Relaxed structures from a DFT study of As on O's site in Al2O3 (R-3c)

They can include metastable forms and reference structures, such as a clean host or a free molecule. Learned potentials proposed many of the starting structures, and made any amorphous part.

A periodic cell (Al76AsO113, charge +5), relaxed in r2SCAN:
190
Lattice="7.1392 9.6176 4.3319 11.8987 -1.3739 -4.3319 -4.7595 10.9915 -4.3319" pbc="T T T"
Al 7.124 9.627 -8.296
O 7.914 8.182 -7.551
O 5.46 9.709 -7.617
O 8.061 11.016 -7.583
Al 9.651 11.168 -6.398
Al 7.144 6.814 -6.3
Al 4.71 10.977 -6.305
O 8.783 4.239 -5.421
O 6.219 5.5 -5.418
O 10.959 5.497 -5.406
O 4.041 6.771 -5.417
O 8.771 6.808 -5.406
O 6.364 8.302 -5.431
O 1.645 8.362 -5.416
O 11.142 8.352 -5.416
O 3.849 9.618 -5.416
As 7.457 9.624 -5.368
O 1.645 10.88 -5.421
O 6.363 10.943 -5.399
O 11.142 10.886 -5.417
O 8.776 12.424 -5.425
O 4.039 12.458 -5.412
O 6.217 13.729 -5.41
O 10.97 13.737 -5.433
O 8.792 14.987 -5.414
Al 7.125 4.112 -4.576
Al 11.907 4.135 -4.58
Al 0.007 8.234 -4.583
Al 2.378 12.362 -4.579
Al 11.908 12.379 -4.567
Al 9.507 16.482 -4.574
Al 4.708 8.253 -4.53
Al 7.145 12.427 -4.532
Al 9.655 8.063 -4.439
Al 11.881 1.456 -4.07
Al 9.516 5.41 -4.081
Al 4.755 5.502 -4.095
Al -2.315 9.591 -4.063
Al 2.35 9.627 -4.099
Al 11.907 9.624 -4.093
Al 4.753 13.735 -4.087
Al 9.545 13.755 -4.092
Al 11.832 17.823 -4.07
O 8.038 -0.012 -3.26
O 10.238 1.24 -3.255
O 7.86 2.847 -3.25
O 10.449 4.082 -3.252
O 3.108 5.401 -3.256
O 7.875 5.36 -3.253
O 12.627 5.372 -3.251
O 0.72 6.984 -3.253
O 8.051 8.221 -3.253
O 0.703 9.511 -3.257
O 10.212 9.469 -3.291
O 7.916 11.024 -3.304
O 10.45 12.377 -3.26
O 12.636 13.631 -3.252
O -1.643 13.702 -3.308
O 10.26 15.235 -3.262
O 15.025 15.231 -3.256
O 8.066 16.482 -3.253
O 12.847 16.49 -3.262
O 12.642 2.874 -3.247
O 5.687 4.136 -3.249
O 10.246 6.906 -3.192
O 5.479 7.001 -3.244
O -1.454 8.228 -3.242
O 12.789 8.237 -3.248
O 3.283 8.261 -3.241
O 5.463 9.528 -3.215
O -1.685 11.137 -3.21
O 3.076 11.105 -3.249
O 12.606 11.104 -3.246
O 0.903 12.379 -3.25
O 5.708 12.36 -3.232
O 3.11 13.613 -3.242
O 7.888 13.607 -3.24
O 5.497 15.207 -3.244
O 10.223 17.75 -3.248
Al 7.119 9.603 -2.509
Al 9.506 2.728 -2.4
Al 4.764 2.766 -2.42
Al 14.289 2.83 -2.421
Al -2.359 6.846 -2.409
Al 7.12 6.782 -2.43
Al 11.933 6.838 -2.388
Al 2.357 6.867 -2.417
Al 0.011 10.994 -2.41
Al 4.688 11.03 -2.428
Al 9.585 11.014 -2.439
Al 14.257 10.992 -2.4
Al 2.387 15.1 -2.405
Al 7.146 15.135 -2.409
Al 11.899 15.111 -2.408
Al 9.487 19.229 -2.405
Al 4.762 0.012 -1.93
Al 2.399 4.15 -1.939
Al 7.142 4.1 -1.923
Al 11.887 4.114 -1.922
Al 0.001 8.235 -1.938
Al 4.675 8.247 -1.917
Al 9.556 8.168 -1.865
Al 14.249 8.253 -1.926
Al 2.362 12.375 -1.925
Al 7.155 12.444 -1.9
Al 11.907 12.376 -1.922
Al 16.642 12.359 -1.927
Al 0.015 16.485 -1.933
Al 4.763 16.461 -1.921
Al 9.521 16.488 -1.923
O 6.444 8.273 -1.2
O 8.654 9.675 -1.201
O 6.342 10.891 -1.209
O 4.03 1.49 -1.098
O 6.218 2.748 -1.086
O 1.438 2.763 -1.107
O -0.736 3.978 -1.085
O 4.042 4.023 -1.093
O 8.788 3.997 -1.081
O 1.648 5.61 -1.09
O 6.408 5.642 -1.084
O 11.175 5.597 -1.078
O 15.963 5.622 -1.085
O 3.833 6.881 -1.079
O 8.575 6.854 -1.064
O 13.357 6.866 -1.083
O 1.639 8.136 -1.092
O 11.167 8.129 -1.072
O 15.927 8.115 -1.11
O 13.536 9.729 -1.077
O 4.025 9.751 -1.059
O 1.436 10.997 -1.084
O 10.939 10.958 -1.099
O 15.73 10.988 -1.093
O 4.061 12.237 -1.081
O 8.796 12.232 -1.089
O 13.54 12.248 -1.082
O 1.65 13.848 -1.08
O 6.408 13.855 -1.07
O 11.172 13.853 -1.089
O 3.835 15.107 -1.071
O 8.594 15.113 -1.096
O 1.653 16.371 -1.093
O 6.407 16.379 -1.084
O 4.039 17.989 -1.087
O 6.181 19.268 -1.071
Al 2.419 1.449 -0.303
Al 16.571 9.618 -0.252
Al 9.527 13.765 -0.25
Al 2.405 17.785 -0.26
Al 4.751 5.509 -0.248
Al 9.536 5.461 -0.233
Al 2.345 9.614 -0.24
Al 11.899 9.608 -0.236
Al 4.761 13.744 -0.235
Al 7.137 9.619 -0.098
Al 4.803 2.782 0.218
Al 2.366 6.879 0.226
Al 11.903 6.855 0.249
Al 14.249 10.997 0.244
Al 2.386 15.086 0.244
Al 7.141 15.123 0.236
Al 7.17 6.811 0.261
Al 4.68 10.993 0.264
Al 9.55 11.043 0.25
O 5.503 4.265 1.072
O 3.324 5.538 1.081
O 8.076 5.478 1.094
O 10.251 6.738 1.081
O 5.523 6.822 1.083
O 3.078 8.364 1.071
O 7.869 8.353 1.086
O 12.594 8.357 1.093
O 5.677 9.622 1.085
O 10.371 9.617 1.082
O 3.071 10.88 1.088
O 7.87 10.882 1.083
O 12.595 10.879 1.073
O 5.517 12.417 1.083
O 10.252 12.496 1.077
O 3.312 13.719 1.082
O 8.073 13.753 1.066
O 5.496 14.976 1.093
Al 4.684 8.245 1.905
Al 9.551 8.189 1.915
Al 7.168 12.425 1.906
Al 7.138 9.618 2.277
O 6.336 8.342 3.373
O 8.659 9.557 3.366
O 6.445 10.967 3.368

A periodic cell (Al32AsO47, charge +5), relaxed in HSE06:
80
Lattice="-4.7595 -8.2436 0 -9.5189 0 0 -4.7595 -2.7479 -8.6638" pbc="T T T"
Al -14.252 -8.237 -8.432
Al -9.491 -8.181 -8.4
Al -11.874 -4.161 -8.376
Al -7.201 -4.106 -8.407
Al -4.773 -2.727 -8.405
O -6.41 -2.628 -7.651
O -13.356 -9.623 -7.599
O -8.594 -9.622 -7.61
O -15.928 -8.296 -7.649
O -11.152 -8.343 -7.641
O -13.536 -6.721 -7.603
O -6.216 -5.471 -7.65
O -11.188 -2.628 -7.584
O -8.787 -6.745 -7.544
O -10.971 -5.491 -7.535
O -8.794 -4.232 -7.543
O -13.532 -4.116 -7.519
Al -11.881 -6.891 -6.744
Al -7.131 -6.806 -6.749
Al -9.518 -2.748 -6.735
Al -16.542 -9.46 -6.415
Al -11.916 -9.643 -6.325
Al -14.265 -5.546 -6.312
Al -9.518 -5.505 -6.129
O -15.03 -9.743 -5.461
O -12.607 -8.138 -5.464
O -15.212 -6.873 -5.469
As -4.453 -2.787 -5.548
O -10.279 -9.708 -5.423
O -7.879 -8.193 -5.437
O -10.447 -6.893 -5.384
O -12.638 -5.565 -5.415
O -7.848 -5.613 -5.39
O -5.535 -4.09 -5.439
O -10.279 -4.008 -5.385
O -8.052 -2.754 -5.424
Al -14.272 -8.248 -4.72
Al -9.499 -8.241 -4.532
Al -7.158 -4.105 -4.517
Al -11.798 -4.28 -4.432
Al -11.881 -6.941 -4.103
Al -7.13 -6.857 -4.105
Al -9.523 -2.758 -4.111
O -6.212 -8.253 -3.312
O -13.545 -6.995 -3.312
O -8.776 -7.011 -3.252
O -11.19 -2.863 -3.261
O -8.793 -1.269 -3.306
O -4.02 -1.307 -3.252
O -10.983 -8.279 -3.211
O -11.171 -5.447 -3.205
O -6.395 -5.401 -3.212
O -8.601 -4.121 -3.245
O -3.825 -4.122 -3.239
O -6.425 -2.873 -3.186
Al -4.731 -5.554 -2.457
Al -4.768 -2.762 -2.498
Al -2.361 -1.331 -2.463
Al -9.496 -5.516 -2.424
Al -7.199 -1.39 -2.433
Al -14.28 -8.253 -2.197
Al -9.502 -8.201 -1.919
Al -11.864 -4.165 -1.88
Al -7.194 -4.131 -1.909
O -5.434 -4.126 -1.161
O -3.217 -2.656 -1.165
O -5.605 -1.466 -1.152
O -7.85 -8.386 -1.107
O -10.228 -6.766 -1.084
O -12.851 -5.501 -1.092
O -8.066 -5.496 -1.09
O -10.237 -4.246 -1.108
O -7.867 -2.602 -1.052
O -12.739 -8.338 -1.019
O -5.435 -6.878 -1.028
O -10.346 -1.282 -1.02
Al -7.193 -6.859 -0.27
Al -11.853 -6.832 -0.311
Al -9.526 -2.816 -0.283
Al -4.762 -2.739 -0.005

A periodic cell (Al32AsO47, charge +4, net moment 1 μB), relaxed in HSE06:
80
Lattice="-4.7595 -8.2436 0 -9.5189 0 0 -4.7595 -2.7479 -8.6638" pbc="T T T"
Al -9.581 -8.242 -8.435
Al -11.933 -4.168 -8.423
Al -7.22 -4.167 -8.443
O -15.802 -8.259 -7.653
O -13.511 -9.551 -7.567
O -11.232 -8.398 -7.562
O -8.85 -6.792 -7.592
O -11.006 -5.519 -7.59
O -6.23 -5.511 -7.562
O -8.831 -4.285 -7.586
O -11.18 -2.684 -7.618
O -6.549 -2.648 -7.599
O -8.658 -9.686 -7.545
O -13.598 -6.903 -7.548
O -13.585 -4.256 -7.54
Al -11.871 -6.865 -6.762
Al -7.228 -6.867 -6.801
Al -9.558 -2.844 -6.765
Al -4.962 -2.819 -6.823
Al -14.357 -8.289 -6.504
Al -9.557 -5.529 -6.275
Al -11.903 -9.663 -6.236
Al -14.3 -5.46 -6.234
As -17.008 -9.884 -6.033
O -10.251 -9.793 -5.421
O -14.858 -9.619 -5.36
O -12.774 -8.182 -5.435
O -7.964 -8.143 -5.44
O -15.143 -6.991 -5.439
O -10.515 -6.901 -5.419
O -7.874 -5.673 -5.438
O -12.663 -5.628 -5.421
O -10.307 -4.002 -5.435
O -5.476 -3.989 -5.406
O -8.088 -2.784 -5.442
Al -9.61 -8.266 -4.559
Al -7.187 -4.167 -4.588
Al -11.866 -4.236 -4.493
Al -14.306 -8.272 -4.184
Al -11.941 -6.897 -4.075
Al -7.199 -6.894 -4.068
Al -9.517 -2.76 -4.083
Al -4.908 -2.774 -3.985
O -11.046 -8.294 -3.28
O -8.847 -7.034 -3.296
O -11.218 -5.418 -3.261
O -6.42 -5.416 -3.295
O -8.625 -4.161 -3.309
O -3.86 -4.121 -3.295
O -11.224 -2.85 -3.332
O -4.066 -1.308 -3.296
O -6.287 -8.235 -3.18
O -13.551 -6.995 -3.169
O -6.51 -2.887 -3.23
O -8.842 -1.31 -3.127
Al -9.546 -5.53 -2.586
Al -4.799 -5.506 -2.396
Al -7.182 -1.395 -2.357
Al -2.437 -1.402 -2.402
Al -9.568 -8.281 -1.936
Al -11.953 -4.143 -1.904
Al -7.18 -4.134 -1.94
Al -14.311 -8.268 -1.735
O -10.312 -6.778 -1.172
O -8.08 -5.548 -1.172
O -10.258 -4.199 -1.192
O -7.944 -8.374 -1.077
O -5.528 -4.264 -1.106
O -3.15 -2.664 -1.096
O -5.724 -1.406 -1.106
O -12.658 -8.387 -1.021
O -5.515 -6.772 -1.03
O -12.842 -5.519 -1.042
O -7.92 -2.688 -1.034
O -10.513 -1.386 -1.038
Al -7.179 -6.893 -0.275
Al -4.812 -2.774 -0.267
Al -9.585 -2.748 -0.26
Al -11.899 -6.908 -0.223
Al -9.559 -5.491 -0.144

A periodic cell (Al32AsO47, charge +3), relaxed in HSE06:
80
Lattice="-4.7595 -8.2436 0 -9.5189 0 0 -4.7595 -2.7479 -8.6638" pbc="T T T"
Al -14.248 -8.244 -8.42
Al -9.517 -8.139 -8.414
Al -11.825 -4.182 -8.402
Al -7.206 -4.147 -8.395
Al -4.744 -2.735 -8.266
O -8.517 -9.478 -7.722
O -13.494 -4.34 -7.696
O -6.471 -2.642 -7.654
O -13.368 -9.624 -7.57
O -11.145 -8.382 -7.569
O -15.894 -8.28 -7.616
O -13.532 -6.787 -7.571
O -8.773 -6.716 -7.57
O -10.955 -5.531 -7.56
O -6.199 -5.471 -7.58
O -8.822 -4.232 -7.559
O -11.219 -2.624 -7.539
Al -11.883 -6.899 -6.73
Al -7.137 -6.808 -6.742
Al -9.525 -2.754 -6.727
Al -16.534 -9.455 -6.395
Al -11.895 -9.645 -6.276
Al -14.271 -5.554 -6.288
Al -9.531 -5.499 -6.221
As -4.422 -2.749 -5.91
O -15.018 -9.734 -5.434
O -7.884 -8.183 -5.427
O -12.607 -8.14 -5.42
O -15.216 -6.884 -5.428
O -10.443 -6.882 -5.387
O -12.632 -5.578 -5.414
O -7.864 -5.622 -5.397
O -10.284 -4.005 -5.394
O -8.055 -2.765 -5.414
O -5.463 -4.117 -5.287
O -10.305 -9.722 -5.236
Al -14.268 -8.249 -4.663
Al -9.503 -8.204 -4.514
Al -11.842 -4.223 -4.46
Al -7.181 -4.14 -4.536
Al -11.889 -6.909 -4.083
Al -7.13 -6.87 -4.083
Al -9.527 -2.759 -4.092
Al -4.789 -2.755 -3.565
O -6.222 -8.261 -3.274
O -13.558 -6.984 -3.277
O -8.606 -4.137 -3.253
O -8.791 -1.267 -3.276
O -11.001 -8.25 -3.176
O -8.784 -6.991 -3.243
O -11.164 -5.413 -3.227
O -6.403 -5.413 -3.194
O -3.797 -4.147 -3.183
O -6.468 -2.888 -3.176
O -11.192 -2.845 -3.247
O -4.022 -1.234 -3.175
Al -9.509 -5.506 -2.413
Al -4.736 -5.525 -2.394
Al -7.182 -1.392 -2.378
Al -2.376 -1.343 -2.379
Al -14.289 -8.25 -2.132
Al -9.53 -8.227 -1.883
Al -7.154 -4.155 -1.894
Al -11.871 -4.113 -1.873
O -7.876 -8.368 -1.085
O -10.24 -6.752 -1.071
O -12.823 -5.47 -1.124
O -8.064 -5.511 -1.073
O -10.227 -4.234 -1.096
O -5.476 -4.245 -1.078
O -7.851 -2.651 -1.102
O -3.092 -2.619 -1.067
O -5.699 -1.373 -1.058
O -12.752 -8.332 -0.999
O -5.445 -6.887 -0.995
O -10.355 -1.286 -1.004
Al -11.876 -6.797 -0.312
Al -9.478 -2.811 -0.259
Al -7.196 -6.88 -0.24
Al -4.754 -2.742 -0.197

A periodic cell (Al32AsO47, charge +2, net moment 1 μB), relaxed in HSE06:
80
Lattice="-4.7595 -8.2436 0 -9.5189 0 0 -4.7595 -2.7479 -8.6638" pbc="T T T"
Al -9.593 -8.243 -8.452
Al -11.943 -4.21 -8.463
Al -7.203 -4.131 -8.49
Al -14.295 -8.239 -8.425
O -8.753 -9.686 -7.75
O -13.397 -9.62 -7.583
O -11.212 -8.373 -7.583
O -15.968 -8.277 -7.574
O -13.572 -6.771 -7.56
O -8.863 -6.742 -7.615
O -11.011 -5.514 -7.57
O -6.235 -5.457 -7.601
O -13.599 -4.269 -7.615
O -8.822 -4.249 -7.601
O -6.537 -2.648 -7.641
O -11.227 -2.781 -7.484
Al -4.949 -2.775 -6.913
Al -7.265 -6.68 -6.827
Al -11.908 -6.889 -6.729
Al -9.437 -2.781 -6.713
Al -11.916 -9.611 -6.261
Al -14.263 -5.529 -6.263
Al -9.564 -5.496 -6.259
As -12.299 -2.534 -5.967
Al -16.055 -8.77 -5.867
O -10.216 -9.791 -5.45
O -7.87 -5.545 -5.45
O -14.685 -9.677 -5.354
O -12.551 -8.139 -5.372
O -7.958 -7.901 -5.404
O -15.205 -7.009 -5.438
O -10.437 -6.869 -5.394
O -12.63 -5.657 -5.385
O -10.198 -4.016 -5.371
O -5.456 -4.021 -5.425
O -8.001 -2.776 -5.416
Al -9.532 -8.277 -4.581
Al -7.14 -4.133 -4.583
Al -14.092 -8.216 -4.417
Al -11.81 -4.305 -4.443
Al -11.841 -6.918 -4.068
Al -7.193 -6.826 -4.043
Al -9.462 -2.753 -4.038
Al -4.878 -2.804 -4.034
O -3.983 -1.345 -3.395
O -6.228 -8.276 -3.326
O -6.401 -5.382 -3.281
O -3.829 -4.129 -3.28
O -11.15 -2.893 -3.256
O -10.945 -8.289 -3.236
O -13.504 -6.987 -3.203
O -8.82 -6.994 -3.199
O -11.166 -5.443 -3.19
O -8.596 -4.149 -3.234
O -6.456 -2.877 -3.23
O -8.765 -1.266 -3.17
Al -2.39 -1.392 -2.451
Al -9.522 -5.504 -2.372
Al -4.768 -5.506 -2.406
Al -7.133 -1.383 -2.374
Al -14.281 -8.259 -1.852
Al -9.564 -8.216 -1.889
Al -11.921 -4.128 -1.871
Al -7.168 -4.142 -1.922
O -12.617 -8.384 -1.056
O -7.907 -8.38 -1.134
O -5.56 -6.763 -1.146
O -12.858 -5.487 -1.077
O -8.097 -5.506 -1.081
O -10.268 -4.245 -1.074
O -5.52 -4.244 -1.102
O -7.889 -2.667 -1.077
O -3.141 -2.643 -1.104
O -10.479 -1.383 -1.097
O -5.692 -1.392 -1.091
O -10.306 -6.777 -1.002
Al -7.192 -6.884 -0.273
Al -9.551 -2.762 -0.257
Al -4.795 -2.761 -0.256
Al -11.988 -6.864 -0.175

A periodic cell (Al32AsO47, charge +1), relaxed in HSE06:
80
Lattice="-4.7595 -8.2436 0 -9.5189 0 0 -4.7595 -2.7479 -8.6638" pbc="T T T"
Al -9.605 -8.202 -8.481
Al -7.182 -4.121 -8.476
Al -14.297 -8.247 -8.413
Al -11.947 -4.197 -8.449
O -8.783 -9.603 -7.833
O -13.4 -9.635 -7.581
O -11.224 -8.356 -7.6
O -15.965 -8.297 -7.556
O -13.575 -6.774 -7.558
O -8.84 -6.73 -7.614
O -11.003 -5.512 -7.567
O -6.241 -5.465 -7.603
O -13.613 -4.279 -7.638
O -8.809 -4.24 -7.604
O -6.502 -2.635 -7.638
O -11.248 -2.79 -7.458
Al -4.873 -2.677 -6.92
Al -7.23 -6.709 -6.801
Al -11.913 -6.885 -6.726
Al -9.466 -2.796 -6.697
Al -11.926 -9.614 -6.266
Al -14.263 -5.5 -6.258
Al -9.536 -5.514 -6.259
Al -16.161 -8.922 -5.897
As -12.381 -2.65 -5.87
O -10.273 -9.755 -5.441
O -14.701 -9.675 -5.364
O -12.565 -8.14 -5.38
O -7.954 -7.915 -5.4
O -15.211 -6.977 -5.435
O -10.432 -6.88 -5.399
O -12.621 -5.675 -5.383
O -7.856 -5.56 -5.443
O -5.489 -4.034 -5.407
O -8.003 -2.77 -5.412
O -10.112 -4.062 -5.345
Al -9.537 -8.287 -4.581
Al -7.146 -4.135 -4.583
Al -14.129 -8.206 -4.454
Al -11.755 -4.298 -4.455
Al -11.849 -6.921 -4.078
Al -7.178 -6.833 -4.055
Al -4.882 -2.818 -4.068
Al -9.455 -2.754 -4.039
O -3.983 -1.357 -3.403
O -6.23 -8.28 -3.321
O -6.405 -5.379 -3.274
O -3.824 -4.126 -3.277
O -10.946 -8.282 -3.228
O -13.512 -6.99 -3.219
O -8.812 -6.996 -3.197
O -11.153 -5.453 -3.196
O -8.585 -4.148 -3.219
O -11.102 -2.906 -3.192
O -6.451 -2.871 -3.226
O -8.764 -1.259 -3.183
Al -9.518 -5.504 -2.366
Al -4.757 -5.499 -2.423
Al -7.136 -1.381 -2.373
Al -2.388 -1.4 -2.45
Al -14.285 -8.25 -1.87
Al -9.566 -8.208 -1.884
Al -11.912 -4.113 -1.885
Al -7.164 -4.139 -1.924
O -5.58 -6.749 -1.185
O -12.622 -8.38 -1.063
O -7.906 -8.377 -1.131
O -12.849 -5.465 -1.11
O -8.098 -5.507 -1.077
O -10.266 -4.254 -1.058
O -5.517 -4.222 -1.103
O -7.885 -2.666 -1.077
O -3.137 -2.632 -1.102
O -10.474 -1.372 -1.093
O -5.691 -1.382 -1.087
O -10.311 -6.779 -0.994
Al -7.182 -6.882 -0.272
Al -9.55 -2.761 -0.251
Al -12.016 -6.851 -0.172
Al -4.784 -2.741 -0.248

A periodic cell (Al32AsO47, net moment 1 μB), relaxed in HSE06:
80
Lattice="-4.7595 -8.2436 0 -9.5189 0 0 -4.7595 -2.7479 -8.6638" pbc="T T T"
Al -7.164 -4.111 -8.453
Al -14.256 -8.211 -8.441
Al -9.54 -8.204 -8.44
Al -11.908 -4.096 -8.404
O -8.615 -9.551 -7.685
O -11.103 -2.577 -7.67
O -13.364 -9.597 -7.596
O -11.19 -8.338 -7.599
O -15.909 -8.223 -7.645
O -13.55 -6.73 -7.572
O -8.799 -6.722 -7.594
O -10.991 -5.467 -7.553
O -6.218 -5.448 -7.594
O -13.576 -4.199 -7.576
O -8.795 -4.224 -7.594
O -6.475 -2.615 -7.621
Al -4.879 -2.632 -6.832
Al -11.904 -6.869 -6.732
Al -7.146 -6.753 -6.747
Al -9.503 -2.753 -6.745
Al -16.448 -9.322 -6.384
Al -11.959 -9.596 -6.26
Al -9.512 -5.518 -6.268
Al -14.268 -5.452 -6.226
O -14.886 -9.669 -5.463
O -7.859 -8.039 -5.457
O -10.347 -9.694 -5.442
O -12.636 -8.14 -5.406
O -15.195 -6.851 -5.416
O -10.437 -6.888 -5.412
O -12.617 -5.702 -5.372
O -7.877 -5.601 -5.423
O -10.127 -4.072 -5.365
O -5.589 -4.048 -5.386
As -12.621 -2.75 -5.413
O -8.061 -2.748 -5.414
Al -9.509 -8.288 -4.604
Al -14.27 -8.221 -4.56
Al -7.2 -4.143 -4.569
Al -11.691 -4.414 -4.443
Al -11.906 -6.985 -4.081
Al -7.144 -6.87 -4.097
Al -9.503 -2.741 -4.083
Al -4.879 -2.863 -3.999
O -6.231 -8.271 -3.276
O -8.79 -7.007 -3.256
O -4.057 -1.295 -3.253
O -10.977 -8.29 -3.236
O -13.558 -7.015 -3.233
O -11.15 -5.514 -3.182
O -6.431 -5.399 -3.23
O -8.604 -4.14 -3.233
O -11.101 -2.917 -3.157
O -6.473 -2.878 -3.209
O -8.795 -1.268 -3.234
O -3.855 -4.187 -3.145
Al -9.496 -5.528 -2.387
Al -4.78 -5.534 -2.389
Al -7.164 -1.384 -2.376
Al -2.388 -1.4 -2.425
Al -14.3 -8.26 -1.928
Al -9.531 -8.254 -1.932
Al -11.921 -4.118 -1.868
Al -7.157 -4.123 -1.909
O -12.643 -8.367 -1.091
O -7.881 -8.358 -1.105
O -10.242 -6.758 -1.089
O -5.516 -6.764 -1.107
O -12.83 -5.496 -1.083
O -8.069 -5.496 -1.082
O -10.241 -4.236 -1.076
O -5.515 -4.228 -1.058
O -7.882 -2.635 -1.06
O -3.125 -2.626 -1.075
O -10.458 -1.364 -1.078
O -5.697 -1.383 -1.086
Al -11.922 -6.874 -0.296
Al -7.157 -6.868 -0.256
Al -9.531 -2.737 -0.233
Al -4.781 -2.731 -0.237

A periodic cell (Al32AsO47, charge -1), relaxed in HSE06:
80
Lattice="-4.7595 -8.2436 0 -9.5189 0 0 -4.7595 -2.7479 -8.6638" pbc="T T T"
Al -7.158 -4.11 -8.461
Al -14.259 -8.221 -8.437
Al -9.536 -8.198 -8.445
Al -11.915 -4.089 -8.381
O -8.621 -9.54 -7.712
O -13.615 -4.262 -7.669
O -11.074 -2.572 -7.702
O -13.352 -9.601 -7.595
O -11.185 -8.337 -7.606
O -15.908 -8.241 -7.622
O -13.548 -6.753 -7.576
O -8.799 -6.719 -7.594
O -6.232 -5.465 -7.61
O -8.79 -4.224 -7.595
O -6.452 -2.619 -7.62
O -10.992 -5.471 -7.548
Al -4.824 -2.67 -6.86
Al -11.905 -6.88 -6.731
Al -7.142 -6.759 -6.745
Al -9.506 -2.752 -6.746
Al -11.937 -9.609 -6.259
Al -16.464 -9.338 -6.336
Al -9.506 -5.519 -6.262
Al -14.259 -5.44 -6.238
O -14.869 -9.67 -5.462
O -7.862 -8.006 -5.455
O -10.352 -9.675 -5.435
O -12.629 -8.153 -5.408
O -10.429 -6.891 -5.412
O -15.188 -6.849 -5.418
O -12.62 -5.734 -5.376
O -7.87 -5.588 -5.423
O -10.111 -4.07 -5.367
O -5.592 -4.068 -5.393
As -12.67 -2.745 -5.42
O -8.054 -2.748 -5.416
Al -9.499 -8.299 -4.592
Al -14.263 -8.219 -4.567
Al -7.178 -4.13 -4.572
Al -11.711 -4.397 -4.487
Al -11.901 -6.978 -4.087
Al -7.146 -6.858 -4.1
Al -9.507 -2.743 -4.085
Al -4.827 -2.821 -3.982
O -6.232 -8.266 -3.283
O -8.788 -6.982 -3.255
O -10.992 -8.272 -3.221
O -13.557 -7.017 -3.236
O -11.149 -5.496 -3.207
O -6.427 -5.4 -3.225
O -8.592 -4.136 -3.236
O -6.451 -2.874 -3.212
O -8.791 -1.268 -3.235
O -4.095 -1.231 -3.165
O -3.858 -4.198 -3.125
O -11.075 -2.921 -3.13
Al -2.397 -1.404 -2.45
Al -9.499 -5.517 -2.394
Al -4.775 -5.538 -2.388
Al -7.157 -1.385 -2.37
Al -14.3 -8.264 -1.932
Al -9.533 -8.244 -1.914
Al -11.921 -4.117 -1.889
Al -7.149 -4.125 -1.917
O -12.648 -8.368 -1.089
O -7.878 -8.345 -1.087
O -5.517 -6.764 -1.117
O -10.244 -6.745 -1.093
O -12.819 -5.495 -1.084
O -8.065 -5.495 -1.083
O -10.243 -4.247 -1.074
O -5.514 -4.227 -1.053
O -7.877 -2.648 -1.081
O -3.13 -2.626 -1.079
O -10.468 -1.365 -1.096
O -5.708 -1.382 -1.071
Al -11.921 -6.873 -0.277
Al -7.15 -6.866 -0.251
Al -9.532 -2.747 -0.254
Al -4.781 -2.726 -0.234

A periodic cell (Al32AsO47, charge +5), relaxed in DD-RSH-CAM:
80
Lattice="-4.7595 -8.2436 0 -9.5189 0 0 -4.7595 -2.7479 -8.6638" pbc="T T T"
Al -14.251 -8.237 -8.435
Al -9.486 -8.183 -8.397
Al -11.879 -4.164 -8.376
Al -7.199 -4.1 -8.407
Al -4.771 -2.725 -8.415
O -6.409 -2.623 -7.663
O -13.349 -9.621 -7.599
O -8.589 -9.622 -7.629
O -15.924 -8.297 -7.649
O -11.151 -8.341 -7.638
O -13.537 -6.719 -7.603
O -6.22 -5.471 -7.65
O -11.189 -2.628 -7.583
O -8.789 -6.74 -7.545
O -10.969 -5.489 -7.534
O -8.794 -4.23 -7.545
O -13.539 -4.125 -7.543
Al -11.881 -6.889 -6.744
Al -7.131 -6.803 -6.75
Al -9.519 -2.747 -6.737
Al -16.536 -9.451 -6.424
Al -11.922 -9.639 -6.328
Al -14.266 -5.551 -6.319
Al -9.518 -5.505 -6.126
O -15.026 -9.742 -5.468
O -12.608 -8.133 -5.466
O -15.214 -6.873 -5.471
As -4.481 -2.782 -5.543
O -10.285 -9.702 -5.423
O -7.88 -8.196 -5.437
O -10.45 -6.891 -5.382
O -12.639 -5.563 -5.414
O -7.849 -5.618 -5.388
O -5.539 -4.091 -5.443
O -10.274 -4.009 -5.379
O -8.055 -2.754 -5.424
Al -14.273 -8.248 -4.724
Al -9.498 -8.233 -4.525
Al -7.163 -4.108 -4.515
Al -11.79 -4.291 -4.423
Al -11.882 -6.945 -4.103
Al -7.129 -6.857 -4.105
Al -9.523 -2.759 -4.109
O -6.21 -8.255 -3.314
O -13.547 -7.001 -3.31
O -8.776 -7.013 -3.25
O -11.191 -2.864 -3.262
O -8.793 -1.27 -3.305
O -10.985 -8.281 -3.211
O -11.168 -5.447 -3.204
O -6.392 -5.402 -3.216
O -8.592 -4.123 -3.245
O -3.82 -4.122 -3.22
O -6.422 -2.879 -3.173
O -4.027 -1.305 -3.235
Al -4.726 -5.554 -2.459
Al -4.767 -2.765 -2.484
Al -2.365 -1.329 -2.464
Al -9.494 -5.516 -2.421
Al -7.198 -1.396 -2.432
Al -14.281 -8.257 -2.202
Al -9.502 -8.202 -1.919
Al -11.864 -4.166 -1.876
Al -7.189 -4.131 -1.907
O -5.429 -4.127 -1.159
O -3.219 -2.655 -1.167
O -5.604 -1.468 -1.153
O -7.851 -8.386 -1.107
O -10.229 -6.764 -1.086
O -12.85 -5.501 -1.092
O -8.066 -5.497 -1.09
O -10.236 -4.246 -1.105
O -7.868 -2.604 -1.053
O -12.741 -8.339 -1.017
O -5.43 -6.88 -1.03
O -10.345 -1.281 -1.02
Al -7.188 -6.861 -0.271
Al -11.854 -6.831 -0.314
Al -9.525 -2.813 -0.28
Al -4.764 -2.735 -0.001
